Relaxed structures: LiNbO3

Films of LiNbO3 with (11-20) faces were cut to different thicknesses. Each has the bulk's composition, and bare surfaces. The in-plane lattice was held at the bulk's, and all atoms relaxed.

The (11-20) surface of LiNbO3 (R3c), 5.2 Å film, relaxed in PBE (Quantum ESPRESSO):
20
Lattice="7.5979 0.0003 0 -0.5094 5.5262 0 0 0 17.6145" pbc="T T F"
O 6.85 1.389 6.589
O 3.681 4.476 6.693
Li 1.703 5.091 6.984
O 1.541 2.987 7.142
Li 5.314 5.438 7.241
Nb -0.229 2.596 7.785
Nb 3.48 3.115 7.866
O 3.154 1.092 8.102
O -0.192 4.665 8.089
O 5.346 2.932 8.241
O 5.6 0.169 9.373
O 0.063 1.902 9.525
O 2.9 3.855 9.512
Nb 3.735 0.352 9.748
Nb -0.484 5.359 9.83
Li 5.569 2.675 10.374
O 1.796 0.224 10.473
Li 1.957 2.328 10.631
O 3.935 1.713 10.922
O 6.595 4.152 11.026
